Orthorhombic Co3Ni5 from first principles

The starting structure is a calculated one from the Alexandria database (agm002370205).

Our DFT code relaxed the cell in r2SCAN, with our DFT code's soft PAW datasets, plane waves to 500 eV, Gaussian smearing of 0.1 eV. A copy was also relaxed with the hybrid HSE06 (our DFT code) and PBEsol (our DFT code).

Computing times, on virtual CPUs of a shared AMD EPYC server
Method | k-points | One run
r2SCAN (our DFT code) | 8×8×12 | 2 min on 2 CPUs
PBEsol (our DFT code) | 8×8×12 | 2 min on 1 CPU
r2SCAN (our DFT code, second run) | 8×8×12 | 97 s on 2 CPUs
mTASK (VASP) | 8×8×12 | not given
HSE06 (our DFT code) | 7×7×10 | 86 s on 16 CPUs
PBEsol+DMFT (w2dynamics) | 12×8×8 | not given
One run is the wall time to compute the 8-atom cell from scratch, at fixed geometry with those k-points, plus any analysis of its bands, orbitals and charges, which differs between methods. DMFT's k-points and times are for primitive cells, which can have fewer atoms, and one run covers its bands and all the iterations of its loop.

r2SCAN tends to overstate a metal's moments. HSE06 tends to make a metal's bands too wide and its moments too large, so a GGA is often nearer to measurement. The density of states is a broadened average over interpolated bands, and can be 20% or more from the value at the Fermi level itself. Bulk Co3Ni5 was computed with parallel spins. At its relaxed geometry under PBEsol, one antiparallel start ends about 100 meV per magnetic atom higher, and no other order was tried.

The crystal is orthorhombic (Cmmm). Its primitive cell in POSCAR format:
Co3Ni5
1.0
3.4453 -3.5682 0
3.4453 3.5682 0
0 0 3.4546
Co Ni
3 5
Direct
0 0 0
0.2462 0.2462 0.5
0.7538 0.7538 0.5
0.5 0.5 0
0 0.5 0
0.5 0 0
0.7476 0.2524 0.5
0.2524 0.7476 0.5

Formation energy (eV/atom): r2SCAN gives −0.012, HSE06 gives −0.133, PBEsol gives 0.006
Spin moment per atom (μB): r2SCAN gives 1.16, HSE06 gives 1.20, PBEsol gives 1.02
Volume per atom (Å³): r2SCAN gives 10.62, HSE06 gives 11.12, PBEsol gives 10.39
Bulk modulus (GPa): r2SCAN gives 219, PBEsol gives 236
Density of states within 0.4 eV of E_F (states/eV per atom): r2SCAN gives 0.91, HSE06 gives 0.36, PBEsol gives 1.24
Shear modulus (GPa): r2SCAN gives 77, PBEsol gives 120

It has no band gap in r2SCAN, and the states at the Fermi level are mainly Ni d and Co d. It has none in HSE06 either. Dynamical mean-field theory (PBEsol+DMFT in w2dynamics; U = 7.3 eV and J = 0.88 eV on Co d; U = 8.5 eV and J = 0.93 eV on Ni d) describes the paramagnet at 600 K. Such results depend on U and J. The paramagnet is a metal whose quasiparticles are damped, so its mass enhancement is rough. It has a mass enhancement of 2.7 and unscreened d moments of up to 1.2 μB.

At 0 K, PBEsol finds no imaginary vibration at the zone centre.